Relaxed structures: SnGeTe2

In a sheet of SnGeTe2, every Ge atom was replaced by Zn, Cd or Pb. Each began in the structure of SnGeTe2, and the atoms and the in-plane lattice relaxed within its symmetry.

A sheet of SnZnTe2, relaxed in PBEsol (GPAW):
4
Lattice="-4.6043 0 0 0 -4.3167 0 0 0 16.0525" pbc="T T F"
Te -2.353 -3.238 6.335
Zn -3.528 -1.079 7.15
Sn -2.051 -3.238 9.267
Te -4.602 -1.079 9.497

A sheet of SnCdTe2, unstable to distortion according to a learned potential, relaxed in PBEsol (GPAW):
4
Lattice="-4.2429 0 0 0 -4.2429 0 0 0 16.1333" pbc="T T F"
Te -1.827 -3.182 6.404
Cd -3.948 -1.061 6.868
Sn -1.827 -3.182 9.316
Te -3.948 -1.061 9.826

A sheet of SnPbTe2, relaxed in PBEsol (GPAW):
4
Lattice="-4.5091 0 0 0 -4.5091 0 0 0 16.2257" pbc="T T F"
Te -1.941 -3.382 6.559
Pb -4.196 -1.127 6.81
Sn -1.941 -3.382 9.466
Te -4.196 -1.127 9.768

A sheet of SnCdTe2, held on the lattice of SnGeTe2, relaxed in PBEsol (GPAW):
4
Lattice="-4.4092 0 0 0 -4.3196 0 0 0 15.9181" pbc="T T F"
Te -1.898 -3.24 6.247
Cd -4.104 -1.08 6.719
Sn -1.898 -3.24 9.167
Te -4.102 -1.08 9.584
